Relaxed structures: NbMoSe4

One point defect at a time was put into NbMoSe4: Mo-on-Se antisite (next to 3 Mo); Nb vacancy. The perfect cell has 24 atoms. Its lattice was held, and the atoms relaxed.

NbMoSe4 (P-6m2), relaxed in rev-vdW-DF2 (Quantum ESPRESSO):
{"group": "P-6m2", "cell": {"a": 3.386, "c": 12.728}, "sites": [["Mo", "1a", 0, 0, 0], ["Nb", "1b", 0, 0, 0.5], ["Se", "2h", "1/3", "2/3", 0.3661], ["Se", "2i", "2/3", "1/3", 0.1289]]}

A neutral Mo-on-Se antisite (next to 3 Mo) in NbMoSe4 (P-6m2), 24-atom cell, relaxed in rev-vdW-DF2 (Quantum ESPRESSO):
{"group": "P3m1", "cell": {"a": 6.772, "c": 12.728}, "sites": [["Mo", "1a", 0, 0, 0.0091], ["Mo", "1b", "1/3", "2/3", 0.1495], ["Mo", "3d", 0.0153, 0.5076, 0.0105], ["Nb", "1a", 0, 0, 0.4847], ["Nb", "3d", 0.0003, 0.5002, 0.4916], ["Se", "1b", "1/3", "2/3", 0.8736], ["Se", "1c", "2/3", "1/3", 0.3595], ["Se", "1c", "2/3", "1/3", 0.6259], ["Se", "3d", 0.1644, 0.3288, 0.623], ["Se", "3d", 0.1707, 0.3414, 0.354], ["Se", "3d", 0.3297, 0.1648, 0.1392], ["Se", "3d", 0.3306, 0.1653, 0.8808]]}

A neutral Nb vacancy in NbMoSe4 (P-6m2), 24-atom cell, relaxed in rev-vdW-DF2 (Quantum ESPRESSO):
{"group": "P-6m2", "cell": {"a": 6.772, "c": 12.728}, "sites": [["Mo", "1a", 0, 0, 0], ["Mo", "3j", 0.0001, 0.5001, 0], ["Nb", "3k", 0.0129, 0.5064, 0.5], ["Se", "2h", "1/3", "2/3", 0.129], ["Se", "2i", "2/3", "1/3", 0.3704], ["Se", "6n", 0.1678, 0.3355, 0.3664], ["Se", "6n", 0.3335, 0.1668, 0.129]]}
